Crystal record: LaRhPdAu (Pmmm)

The starting structure is a calculated one from the Alexandria database (agm005214891).

How was it computed?
The geometry is from r2SCAN (our DFT code, 500 eV cutoff) under symmetry constraints. Values from PBEsol (our DFT code) follow a separate relaxation.

Computing times, on virtual CPUs of a shared AMD EPYC server
Method | k-points | One run
r2SCAN (our DFT code) | 10×9×9 | 45 s on 1 CPU
PBEsol (our DFT code) | 10×9×9 | 30 s on 1 CPU
TPSS (VASP) | 10×9×9 | not given
HSE06 (our DFT code) | 8×7×7 | 29 s on 4 CPUs
One run is the wall time to compute the 4-atom cell from scratch, at fixed geometry with those k-points, plus any analysis of its bands, orbitals and charges, which differs between methods.

The plasma energy is the unscreened one, from the bands' slopes on the Fermi surface, which was sampled on a fine grid of its own, and not on the k-mesh. It is not the plasmon's energy, which is shifted by transitions between bands. Among metals that have been measured, Drude fits to optical data mostly come within 10% of such values for simple and noble metals. They are up to about 40% lower for transition metals and their compounds, and lower still for strongly correlated ones. The mean over directions is a root mean square. Spin-orbit coupling can matter with Au: in tests on metals with 5d elements, it lowered the plasma energy by 5% typically and 17% at most. The resistivity is only the part that phonons cause in a perfect, ordered crystal, by the Boltzmann equation with harmonic phonons and no thermal expansion. In tests, half of 74 compounds measured 1.1 to 2 times r2SCAN's value, or 1.2 to 2.1 times PBEsol's, in part from their defects. A quarter measured more, carbides often several times as much, and a few about a third less than was computed. Spin-orbit coupling is left out, and can matter with Au: in tests with Ta, W, Re, Ir and Pt, leaving it out put the resistivity 4 to 36% low. The mean over directions is the inverse of the mean conductivity, and is near a polycrystal's value.

Where are the atoms?
The crystal is orthorhombic (Pmmm). Its primitive cell in POSCAR format:
LaRhPdAu
1.0
3.9412 0 0
0 4.2643 0
0 0 4.4825
Rh Pd La Au
1 1 1 1
Direct
0.5 0.5 0
0.5 0 0.5
0 0 0
0 0.5 0.5

What does the calculation predict?
Formation energy (eV/atom): r2SCAN gives −0.681, PBEsol gives −0.626
Volume per atom (Å³): r2SCAN gives 18.83, PBEsol gives 18.18
Resistivity from phonons at 300 K (mean over directions), in μΩ cm: r2SCAN gives 13.7, PBEsol gives 13.5
Drude plasma energy (mean over directions), in eV: r2SCAN gives 4.36, PBEsol gives 4.46

It has no band gap in r2SCAN. It has none in HSE06 either.

What is known of its stability?
At 0 K, r2SCAN finds no imaginary vibration in a supercell of 108 atoms.